Relaxed structures: BeZnTe2

In BeZnTe2, one Te atom in 16 (next to 1 Be and 3 Zn) was replaced by As or Se. All runs used one cell of 32 atoms, in which the atoms and the lattice relaxed.

BeZnTe2 (Pmn21), relaxed in r2SCAN+SOC:
{"group": "Pmn2_1", "cell": {"a": 4.154, "b": 8.335, "c": 5.886}, "sites": [["Be", "2a", 0, 0.3832, 0.9981], ["Te", "2a", 0, 0.1376, 0.7709], ["Te", "2a", 0, 0.6113, 0.7326], ["Zn", "2a", 0, 0.8658, 0.0002]]}

As substituting for Te (next to 1 Be and 3 Zn) in BeZnTe2 (Pmn21), 1 in 16, relaxed in r2SCAN:
32
Lattice="-8.2447 -0.0034 -5.8539 8.2447 -0.0034 -5.8539 0 -8.294 -5.8588" pbc="T T T"
Te 0 -5.049 -13.276
Be 0 -3.049 -11.805
Zn -4.119 -7.197 -11.703
Zn 0 -7.168 -11.716
Zn 4.119 -7.197 -11.703
Te -2.053 -3.213 -10.361
Te 2.053 -3.213 -10.361
Te -6.215 -7.153 -10.152
Te 6.215 -7.153 -10.152
Te -2.053 -7.179 -10.101
Te 2.053 -7.179 -10.101
Be -6.195 -5.113 -8.807
Be -2.049 -5.119 -8.802
Be 2.049 -5.119 -8.802
Be 6.195 -5.113 -8.807
Zn -2.078 -1.104 -8.798
Zn 2.078 -1.104 -8.798
Te -4.124 -5.071 -7.421
Te 0 -5.106 -7.409
Te 4.124 -5.071 -7.421
Te -4.155 -1.138 -7.21
Te 0 -1.144 -7.199
Te 4.155 -1.138 -7.21
Zn 0 -7.386 -6
Be -4.121 -3.162 -5.859
Be 0 -3.194 -5.86
Be 4.121 -3.162 -5.859
Te -2.053 -3.194 -4.478
Te 2.053 -3.194 -4.478
Zn -1.869 -1.118 -2.804
Zn 1.869 -1.118 -2.804
As 0 -1.184 -1.309

As substituting for Te (next to 1 Be and 3 Zn) in BeZnTe2 (Pmn21), 1 in 16, relaxed in PBEsol:
32
Lattice="-8.1712 -0.003 -5.8052 8.1712 -0.003 -5.8052 0 -8.2203 -5.8095" pbc="T T T"
Te 0 -4.997 -13.169
Be 0 -3.037 -11.693
Zn -4.083 -7.129 -11.608
Zn 0 -7.1 -11.621
Zn 4.083 -7.129 -11.608
Te -2.034 -3.191 -10.28
Te 2.034 -3.191 -10.28
Te -6.163 -7.083 -10.064
Te 6.163 -7.083 -10.064
Te -2.036 -7.113 -10.012
Te 2.036 -7.113 -10.012
Be -6.138 -5.063 -8.73
Be -2.032 -5.069 -8.725
Be 2.032 -5.069 -8.725
Be 6.138 -5.063 -8.73
Zn -2.059 -1.096 -8.727
Zn 2.059 -1.096 -8.727
Te 0 -5.055 -7.351
Te -4.087 -5.021 -7.364
Te 4.087 -5.021 -7.364
Te -4.12 -1.131 -7.149
Te 0 -1.136 -7.135
Te 4.12 -1.131 -7.149
Zn 0 -7.311 -5.953
Be 0 -3.168 -5.809
Be -4.083 -3.137 -5.809
Be 4.083 -3.137 -5.809
Te -2.037 -3.169 -4.446
Te 2.037 -3.169 -4.446
Zn -1.854 -1.112 -2.786
Zn 1.854 -1.112 -2.786
As 0 -1.181 -1.29

As substituting for Te (next to 1 Be and 3 Zn) in BeZnTe2 (Pmn21), 1 in 16, relaxed in r2SCAN+SOC:
32
Lattice="-8.2491 -0.0032 -5.8588 8.2491 -0.0032 -5.8588 0 -8.2873 -5.8634" pbc="T T T"
Te 0 -5.043 -13.288
Be 0 -3.043 -11.814
Zn -4.121 -7.191 -11.712
Zn 0 -7.161 -11.724
Zn 4.121 -7.191 -11.712
Te -2.054 -3.211 -10.371
Te 2.054 -3.211 -10.371
Te -6.218 -7.146 -10.161
Te 6.218 -7.146 -10.161
Te -2.055 -7.173 -10.111
Te 2.055 -7.173 -10.111
Be -6.198 -5.108 -8.814
Be -2.05 -5.112 -8.809
Be 2.05 -5.112 -8.809
Be 6.198 -5.108 -8.814
Zn -2.08 -1.103 -8.803
Zn 2.08 -1.103 -8.803
Te -4.126 -5.067 -7.429
Te 0 -5.101 -7.417
Te 4.126 -5.067 -7.429
Te -4.156 -1.138 -7.217
Te 0 -1.143 -7.206
Te 4.156 -1.138 -7.217
Zn 0 -7.383 -6.003
Be -4.121 -3.16 -5.863
Be 0 -3.193 -5.864
Be 4.121 -3.16 -5.863
Te -2.055 -3.192 -4.484
Te 2.055 -3.192 -4.484
Zn -1.868 -1.118 -2.802
Zn 1.868 -1.118 -2.802
As 0 -1.184 -1.314

As substituting for Te (next to 1 Be and 3 Zn) in BeZnTe2 (Pmn21), 1 in 16, relaxed in HSE06:
32
Lattice="-8.1871 -0.0034 -5.8887 8.1871 -0.0034 -5.8887 0 -8.3078 -5.8935" pbc="T T T"
Te 0 -5.038 -13.363
Be 0 -3.073 -11.865
Zn -4.095 -7.196 -11.784
Zn 0 -7.166 -11.799
Zn 4.095 -7.196 -11.784
Te -2.04 -3.236 -10.427
Te 2.04 -3.236 -10.427
Te -6.171 -7.148 -10.185
Te 6.171 -7.148 -10.185
Te -2.04 -7.176 -10.145
Te 2.04 -7.176 -10.145
Be -6.151 -5.108 -8.858
Be -2.036 -5.116 -8.854
Be 2.036 -5.116 -8.854
Be 6.151 -5.108 -8.858
Zn -2.068 -1.116 -8.859
Zn 2.068 -1.116 -8.859
Te -4.095 -5.063 -7.474
Te 0 -5.1 -7.463
Te 4.095 -5.063 -7.474
Te -4.136 -1.154 -7.23
Te 0 -1.159 -7.221
Te 4.136 -1.154 -7.23
Zn 0 -7.383 -6.035
Be -4.094 -3.18 -5.897
Be 0 -3.213 -5.903
Be 4.094 -3.18 -5.897
Te -2.039 -3.219 -4.519
Te 2.039 -3.219 -4.519
Zn -1.846 -1.131 -2.85
Zn 1.846 -1.131 -2.85
As 0 -1.198 -1.283

Se substituting for Te (next to 1 Be and 3 Zn) in BeZnTe2 (Pmn21), 1 in 16, relaxed in r2SCAN:
32
Lattice="-8.2696 -0.0025 -5.8615 8.2696 -0.0025 -5.8615 0 -8.2887 -5.8651" pbc="T T T"
Te 0 -5.036 -13.297
Be 0 -3.055 -11.818
Zn -4.124 -7.184 -11.712
Zn 0 -7.161 -11.731
Zn 4.124 -7.184 -11.712
Te -2.052 -3.208 -10.384
Te 2.052 -3.208 -10.384
Te -6.218 -7.163 -10.16
Te 6.218 -7.163 -10.16
Te -2.05 -7.169 -10.116
Te 2.05 -7.169 -10.116
Be -6.213 -5.118 -8.816
Be -2.054 -5.111 -8.815
Be 2.054 -5.111 -8.815
Be 6.213 -5.118 -8.816
Zn -2.087 -1.117 -8.791
Zn 2.087 -1.117 -8.791
Te -4.134 -5.068 -7.434
Te 0 -5.1 -7.426
Te 4.134 -5.068 -7.434
Te -4.167 -1.141 -7.205
Te 0 -1.144 -7.21
Te 4.167 -1.141 -7.205
Zn 0 -7.295 -5.93
Be -4.135 -3.169 -5.864
Be 0 -3.19 -5.869
Be 4.135 -3.169 -5.864
Te -2.054 -3.205 -4.483
Te 2.054 -3.205 -4.483
Zn -1.961 -1.121 -2.849
Zn 1.961 -1.121 -2.849
Se 0 -1.158 -1.338

Se substituting for Te (next to 1 Be and 3 Zn) in BeZnTe2 (Pmn21), 1 in 16, relaxed in PBEsol:
32
Lattice="-8.1972 -0.0023 -5.8127 8.1972 -0.0023 -5.8127 0 -8.2158 -5.8159" pbc="T T T"
Te 0 -4.985 -13.191
Be 0 -3.032 -11.715
Zn -4.088 -7.117 -11.617
Zn 0 -7.095 -11.636
Zn 4.088 -7.117 -11.617
Te -2.034 -3.186 -10.303
Te 2.034 -3.186 -10.303
Te -6.165 -7.096 -10.071
Te 6.165 -7.096 -10.071
Te -2.033 -7.102 -10.027
Te 2.033 -7.102 -10.027
Be -6.157 -5.07 -8.739
Be -2.036 -5.061 -8.739
Be 2.036 -5.061 -8.739
Be 6.157 -5.07 -8.739
Zn -2.069 -1.11 -8.721
Zn 2.069 -1.11 -8.721
Te 0 -5.05 -7.368
Te -4.098 -5.018 -7.377
Te 4.098 -5.018 -7.377
Te -4.13 -1.135 -7.141
Te 0 -1.138 -7.146
Te 4.13 -1.135 -7.141
Zn 0 -7.229 -5.885
Be 0 -3.166 -5.818
Be -4.097 -3.145 -5.811
Be 4.097 -3.145 -5.811
Te -2.037 -3.182 -4.451
Te 2.037 -3.182 -4.451
Zn -1.943 -1.114 -2.828
Zn 1.943 -1.114 -2.828
Se 0 -1.15 -1.323

Se substituting for Te (next to 1 Be and 3 Zn) in BeZnTe2 (Pmn21), 1 in 16, relaxed in r2SCAN+SOC:
32
Lattice="-8.2699 -0.0026 -5.8622 8.2699 -0.0026 -5.8622 0 -8.2896 -5.8658" pbc="T T T"
Te 0 -5.036 -13.299
Be 0 -3.055 -11.82
Zn -4.124 -7.185 -11.714
Zn 0 -7.162 -11.733
Zn 4.124 -7.185 -11.714
Te -2.053 -3.209 -10.385
Te 2.053 -3.209 -10.385
Te -6.218 -7.164 -10.161
Te 6.218 -7.164 -10.161
Te -2.05 -7.17 -10.117
Te 2.05 -7.17 -10.117
Be -6.213 -5.118 -8.817
Be -2.054 -5.111 -8.817
Be 2.054 -5.111 -8.817
Be 6.213 -5.118 -8.817
Zn -2.087 -1.117 -8.793
Zn 2.087 -1.117 -8.793
Te -4.134 -5.069 -7.435
Te 0 -5.101 -7.427
Te 4.134 -5.069 -7.435
Te -4.167 -1.142 -7.206
Te 0 -1.144 -7.211
Te 4.167 -1.142 -7.206
Zn 0 -7.296 -5.931
Be -4.135 -3.169 -5.865
Be 0 -3.191 -5.87
Be 4.135 -3.169 -5.865
Te -2.054 -3.206 -4.484
Te 2.054 -3.206 -4.484
Zn -1.961 -1.121 -2.85
Zn 1.961 -1.121 -2.85
Se 0 -1.158 -1.337

Se substituting for Te (next to 1 Be and 3 Zn) in BeZnTe2 (Pmn21), 1 in 16, relaxed in HSE06:
32
Lattice="-8.2633 -0.0027 -5.8636 8.2633 -0.0027 -5.8636 0 -8.2963 -5.8674" pbc="T T T"
Te 0 -5.028 -13.314
Be 0 -3.07 -11.822
Zn -4.121 -7.182 -11.719
Zn 0 -7.161 -11.737
Zn 4.121 -7.182 -11.719
Te -2.052 -3.225 -10.398
Te 2.052 -3.225 -10.398
Te -6.213 -7.156 -10.149
Te -2.049 -7.163 -10.106
Te 2.049 -7.163 -10.106
Te 6.213 -7.156 -10.149
Be -6.207 -5.113 -8.821
Be -2.052 -5.107 -8.82
Be 2.052 -5.107 -8.82
Be 6.207 -5.113 -8.821
Zn -2.085 -1.126 -8.797
Zn 2.085 -1.126 -8.797
Te -4.131 -5.059 -7.448
Te 0 -5.091 -7.439
Te 4.131 -5.059 -7.448
Te -4.163 -1.155 -7.194
Te 0 -1.158 -7.199
Te 4.163 -1.155 -7.194
Zn 0 -7.294 -5.933
Be -4.131 -3.181 -5.868
Be 0 -3.201 -5.873
Be 4.131 -3.181 -5.868
Te -2.053 -3.221 -4.497
Te 2.053 -3.221 -4.497
Zn -1.96 -1.131 -2.851
Zn 1.96 -1.131 -2.851
Se 0 -1.172 -1.324
